Relaxed structures: Pt5Al

Films of Pt5Al were cut with (110) or (101) faces. Each has the bulk's composition, and bare surfaces. Indices refer to the conventional cell of the ordered crystal (P4/mmm). On the cubic axes of the simpler crystal in which Al and Pt aren't told apart, (110) is of the type {100} and (101) is of the type {331}. The in-plane lattice was held at the bulk's, and all atoms relaxed.

The (101) surface of Pt5Al (P4/mmm), 10.8 Å film, relaxed in r2SCAN (our DFT code):
24
Lattice="11.8032 0 0 0 2.7951 0 0 0 23.0119" pbc="T T F"
Pt 8.016 0 6.274
Pt 1.888 1.398 7.128
Al 6.191 1.398 7.054
Pt 4.151 0 7.626
Pt 11.467 0 7.577
Pt 9.199 1.398 8.251
Pt 6.625 0 9.2
Pt 1.112 1.398 9.601
Al 4.567 1.398 9.804
Pt 10.55 0 10.198
Pt 8.241 1.398 10.934
Pt 2.919 0 11.076
Pt 5.566 0 11.936
Pt 0.245 1.398 12.078
Pt 9.738 0 12.814
Al 3.918 1.398 13.208
Pt 7.373 1.398 13.41
Pt 1.86 0 13.812
Pt 11.089 1.398 14.761
Pt 4.334 0 15.386
Pt 8.822 0 15.435
Pt 6.597 1.398 15.884
Al 2.294 1.398 15.958
Pt 0.47 0 16.738

The (101) surface of Pt5Al (P4/mmm), 10.8 Å film, relaxed in PBEsol (VASP):
24
Lattice="11.7367 0 0 0 2.7822 0 0 0 23.0119" pbc="T T F"
Pt 8.035 0 6.296
Al 6.179 1.391 7.029
Pt 1.882 1.391 7.147
Pt 4.129 0 7.607
Pt 11.4 0 7.622
Pt 9.139 1.391 8.296
Pt 6.583 0 9.179
Pt 1.114 1.391 9.605
Al 4.489 1.391 9.788
Pt 10.497 0 10.221
Pt 8.175 1.391 10.927
Pt 2.874 0 11.133
Pt 5.563 0 11.879
Pt 0.263 1.391 12.085
Pt 9.677 0 12.791
Al 3.948 1.391 13.224
Pt 7.323 1.391 13.406
Pt 1.854 0 13.832
Pt 11.035 1.391 14.716
Pt 4.308 0 15.405
Pt 8.774 0 15.39
Pt 6.556 1.391 15.865
Al 2.258 1.391 15.983
Pt 0.402 0 16.716
